Relaxed structures: ScGe2SbSe5

Biaxial strain was applied to ScGe2SbSe5 in the (0001) plane. Positive strain is tensile. Indices refer to the conventional cell of the ordered crystal (P3m1). The atoms and the rest of the lattice relaxed, so that the only stress is the imposed one.

ScGe2SbSe5 (P3m1), -0.75% biaxial strain in the (0001) plane, relaxed in rev-vdW-DF2 (VASP):
{"group": "P3m1", "cell": {"a": 3.931, "c": 16.074}, "sites": [["Ge", "1b", "1/3", "2/3", 0.1028], ["Ge", "1c", "2/3", "1/3", 0.8963], ["Sb", "1a", 0, 0, 0.3257], ["Sc", "1a", 0, 0, 0.6801], ["Se", "1a", 0, 0, 0.9928], ["Se", "1b", "1/3", "2/3", 0.424], ["Se", "1b", "1/3", "2/3", 0.7849], ["Se", "1c", "2/3", "1/3", 0.1981], ["Se", "1c", "2/3", "1/3", 0.5953]]}

ScGe2SbSe5 (P3m1), -1.5% biaxial strain in the (0001) plane, relaxed in rev-vdW-DF2 (VASP):
{"group": "P3m1", "cell": {"a": 3.901, "c": 16.164}, "sites": [["Ge", "1b", "1/3", "2/3", 0.1028], ["Ge", "1c", "2/3", "1/3", 0.8962], ["Sb", "1a", 0, 0, 0.326], ["Sc", "1a", 0, 0, 0.6801], ["Se", "1a", 0, 0, 0.9927], ["Se", "1b", "1/3", "2/3", 0.4246], ["Se", "1b", "1/3", "2/3", 0.7848], ["Se", "1c", "2/3", "1/3", 0.1981], ["Se", "1c", "2/3", "1/3", 0.5947]]}

ScGe2SbSe5 (P3m1), -2.25% biaxial strain in the (0001) plane, relaxed in rev-vdW-DF2 (VASP):
{"group": "P3m1", "cell": {"a": 3.871, "c": 16.253}, "sites": [["Ge", "1b", "1/3", "2/3", 0.1028], ["Ge", "1c", "2/3", "1/3", 0.896], ["Sb", "1a", 0, 0, 0.3264], ["Sc", "1a", 0, 0, 0.68], ["Se", "1a", 0, 0, 0.9926], ["Se", "1b", "1/3", "2/3", 0.4252], ["Se", "1b", "1/3", "2/3", 0.7847], ["Se", "1c", "2/3", "1/3", 0.1981], ["Se", "1c", "2/3", "1/3", 0.5941]]}

ScGe2SbSe5 (P3m1), -2.25% biaxial strain in the (0001) plane, other dimensions held, relaxed in rev-vdW-DF2 (VASP):
{"group": "P3m1", "cell": {"a": 3.871, "c": 15.984}, "sites": [["Ge", "1b", "1/3", "2/3", 0.1035], ["Ge", "1c", "2/3", "1/3", 0.8957], ["Sb", "1a", 0, 0, 0.3282], ["Sc", "1a", 0, 0, 0.6784], ["Se", "1a", 0, 0, 0.9925], ["Se", "1b", "1/3", "2/3", 0.4281], ["Se", "1b", "1/3", "2/3", 0.7833], ["Se", "1c", "2/3", "1/3", 0.1991], ["Se", "1c", "2/3", "1/3", 0.5913]]}
